Sc3HfZr2Ir6 (Cmmm)

This crystal was derived from ScHfIr2 (P4/mmm) by replacing 66.7% of the Hf by Zr in an ordered pattern.

The geometry is from r2SCAN (our DFT code, 500 eV cutoff) under symmetry constraints. Values from the hybrid HSE06 (our DFT code), PBEsol (our DFT code) and the machine-learned potential PET-OMat-S follow a separate relaxation.

Computing times, on virtual CPUs of a shared AMD EPYC server
Method | k-points | One run
r2SCAN (our DFT code) | 8×8×5 | 2.7 min on 1 CPU
r2SCAN (VASP) | 8×8×5 | not given
PBEsol (our DFT code) | 8×8×5 | 85 s on 1 CPU
M11-L (VASP) | 8×8×5 | not given
HSE06 (our DFT code) | 8×8×5 | 51 s on 16 CPUs
PET-OMat-S | n/a | under 1 s on 1 CPU
One run is the wall time to compute the 12-atom cell from scratch, at fixed geometry with those k-points, plus any analysis of its bands, orbitals and charges, which differs between methods.

HSE06 tends to make a metal's bands too wide and its moments too large, so a GGA is often nearer to measurement. The density of states is a broadened average over interpolated bands, and can be 20% or more from the value at the Fermi level itself.

Property | r2SCAN | HSE06 | PBEsol | PET-OMat-S
Formation energy (eV/atom) | −1.021 | −1.102 | −0.907 | −0.949
Volume per atom (Å³) | 17.16 | 17.10 | 16.77 | 17.43
Bulk modulus (GPa) | n/a | n/a | 189 | 167
Density of states within 0.4 eV of E_F (states/eV per atom) | 0.53 | 0.37 | 0.59 | n/a
Shear modulus (GPa) | n/a | n/a | 76 | 64
Debye temperature from elasticity (K) | n/a | n/a | 308 | 285

It has no band gap in r2SCAN. It has none in HSE06 either.

At 0 K, PBEsol finds no imaginary vibration at the zone centre.

The crystal is orthorhombic (Cmmm). Its primitive cell in fractional coordinates:
a, b, c = 4.429, 7, 7.001 Å; α, β, γ = 90°, 90°, 108.44°
Sc 0.0002 0.0004 0
Sc 0.3332 0.6663 0
Sc 0.6667 0.3333 0
Zr 0.0002 0.0004 0.5
Zr 0.3331 0.6663 0.5
Hf 0.6667 0.3333 0.5
Ir 0.5006 0.0012 0.2497
Ir 0.8328 0.6655 0.2497
Ir 0.1667 0.3333 0.2518
Ir 0.5006 0.0012 0.7503
Ir 0.8328 0.6655 0.7503
Ir 0.1667 0.3333 0.7482